Crystal record: Ca2AuAl7 (P-4m2)

This crystal was modelled from Sr2AuAl7 (P-4m2) by replacing Sr by Ca.

We optimised the atoms and lattice with plane-wave r2SCAN in our DFT code, keeping the symmetry. For comparison we relaxed it with PBEsol (our DFT code).

Computing times, on virtual CPUs of a shared AMD EPYC server
Method | k-points | One run
r2SCAN (our DFT code) | 7×7×3 | 28 s on 1 CPU
PBEsol (our DFT code) | 7×7×3 | 22 s on 1 CPU
SCAN (VASP) | 7×7×3 | not given
OFR2 (VASP) | 7×7×3 | not given
HSE06 (our DFT code) | 7×7×3 | 44 s on 4 CPUs
One run is the wall time to compute the 10-atom cell from scratch, at fixed geometry with those k-points, plus any analysis of its bands, orbitals and charges, which differs between methods.

The resistivity is only the part that phonons cause in a perfect, ordered crystal, by the Boltzmann equation with harmonic phonons and no thermal expansion. In tests, half of 74 compounds measured 1.1 to 2 times r2SCAN's value, or 1.2 to 2.1 times PBEsol's, in part from their defects. A quarter measured more, carbides often several times as much, and a few about a third less than was computed. Spin-orbit coupling is left out, and can matter with Au: in tests with Ta, W, Re, Ir and Pt, leaving it out put the resistivity 4 to 36% low. The mean over directions is the inverse of the mean conductivity, and is near a polycrystal's value.

Property | Method and value
Formation energy (eV/atom) | r2SCAN gives −0.352, PBEsol gives −0.312
Volume per atom (Å³) | r2SCAN gives 20.49, PBEsol gives 20.17
Resistivity from phonons at 300 K (mean over directions), in μΩ cm | r2SCAN gives 14.3, PBEsol gives 14.6
Bulk modulus (GPa) | PBEsol gives 67

It has no band gap in r2SCAN, and the states at the Fermi level are mainly Al p. It has none in HSE06 either.

At 0 K, r2SCAN finds no imaginary vibration in a supercell of 180 atoms.

The crystal is tetragonal (P-4m2). Its primitive cell in extended XYZ format, in Å:
10
Lattice="4.2452 0 0 0 4.2452 0 0 0 11.3712" pbc="T T T"
Al 2.123 2.123 0
Al 2.123 2.123 5.686
Al 0 0 5.686
Al 0 2.123 7.286
Al 2.123 0 4.085
Al 0 2.123 9.849
Al 2.123 0 1.523
Ca 0 2.123 2.774
Ca 2.123 0 8.597
Au 0 0 0